Relaxed structures: Mo3CrN4

Films of Mo3CrN4 with (11-20) faces were cut to different thicknesses. Each has the bulk's composition, and bare surfaces. The in-plane lattice was held at the bulk's, and all atoms relaxed.

Mo3CrN4 (P-6m2), relaxed in r2SCAN (doubtful):
{"group": "P-6m2", "cell": {"a": 2.804, "c": 11.157}, "sites": [["Cr", "1b", 0, 0, 0.5], ["Mo", "1a", 0, 0, 0], ["Mo", "2g", 0, 0, 0.2583], ["N", "2h", "1/3", "2/3", 0.1228], ["N", "2i", "2/3", "1/3", 0.3882]]}

The (11-20) surface of Mo3CrN4 (P-6m2), 4.2 Å film, relaxed in r2SCAN (doubtful):
24
Lattice="11.1576 0 0 0 4.8561 0 0 0 15.8177" pbc="T T F"
N 1.47 0.831 6.533
N 9.687 0.831 6.533
N 4.209 3.979 6.579
N 6.949 3.979 6.579
Mo 0 2.234 6.68
Mo 2.849 2.441 6.676
Mo 8.309 2.441 6.676
Cr 5.579 2.698 6.875
Mo 2.841 0.026 7.909
Mo 8.316 0.026 7.909
N 4.267 1.55 7.909
N 6.89 1.55 7.909
N 1.444 3.29 7.909
N 9.713 3.29 7.909
Mo 0 4.839 7.909
Cr 5.579 4.831 7.909
Cr 5.579 2.698 8.942
Mo 0 2.234 9.138
Mo 2.849 2.441 9.141
Mo 8.309 2.441 9.141
N 4.209 3.979 9.239
N 6.949 3.979 9.239
N 1.47 0.831 9.285
N 9.687 0.831 9.285

The (11-20) surface of Mo3CrN4 (P-6m2), 5.6 Å film, relaxed in r2SCAN (doubtful):
32
Lattice="11.1576 0 0 0 4.8561 0 0 0 17.2266" pbc="T T F"
N 1.454 0.877 6.549
N 9.703 0.877 6.549
Mo 0 2.342 6.594
N 4.242 3.957 6.643
N 6.915 3.957 6.643
Mo 2.866 2.436 6.753
Mo 8.291 2.436 6.753
Cr 5.579 2.585 6.796
Mo 0 0.064 7.832
Mo 2.854 0.005 7.857
Mo 8.304 0.005 7.857
N 4.359 1.545 7.859
N 6.799 1.545 7.859
N 1.319 3.287 7.857
N 9.838 3.287 7.857
Cr 5.579 4.786 7.901
Cr 5.579 2.358 9.326
N 1.319 0.859 9.369
N 9.838 0.859 9.369
Mo 2.854 2.433 9.37
Mo 8.304 2.433 9.37
Mo 0 2.492 9.395
N 4.359 3.973 9.367
N 6.799 3.973 9.367
Cr 5.579 0.157 10.431
Mo 2.866 0.008 10.473
Mo 8.291 0.008 10.473
N 4.242 1.529 10.584
N 6.915 1.529 10.584
Mo 0 4.77 10.632
N 1.454 3.305 10.678
N 9.703 3.305 10.678

The (11-20) surface of Mo3CrN4 (P-6m2), 7.0 Å film, relaxed in r2SCAN (doubtful):
40
Lattice="11.1576 0 0 0 4.8561 0 0 0 18.6355" pbc="T T F"
N 1.431 0.877 6.495
N 9.726 0.877 6.495
Mo 0 2.33 6.568
Mo 2.877 2.347 6.666
Mo 8.281 2.347 6.666
N 4.239 3.961 6.652
N 6.919 3.961 6.652
Cr 5.579 2.64 6.787
Mo 0 0.012 7.817
Mo 2.859 0.073 7.803
Mo 8.298 0.073 7.803
N 1.375 3.262 7.85
N 9.783 3.262 7.85
N 4.36 1.613 7.93
N 6.797 1.613 7.93
Cr 5.579 4.827 7.957
N 1.354 0.814 9.318
N 9.803 0.814 9.318
Mo 2.881 2.346 9.318
Mo 8.277 2.346 9.318
Cr 5.579 2.398 9.318
Mo 0 2.471 9.318
N 4.313 4.035 9.318
N 6.844 4.035 9.318
N 4.36 1.613 10.706
N 6.797 1.613 10.706
Cr 5.579 4.827 10.679
Mo 0 0.012 10.818
Mo 2.859 0.073 10.833
Mo 8.298 0.073 10.833
N 1.375 3.262 10.786
N 9.783 3.262 10.786
Cr 5.579 2.64 11.848
Mo 2.877 2.347 11.97
Mo 8.281 2.347 11.97
N 4.239 3.961 11.983
N 6.919 3.961 11.983
N 1.431 0.877 12.14
N 9.726 0.877 12.14
Mo 0 2.33 12.067
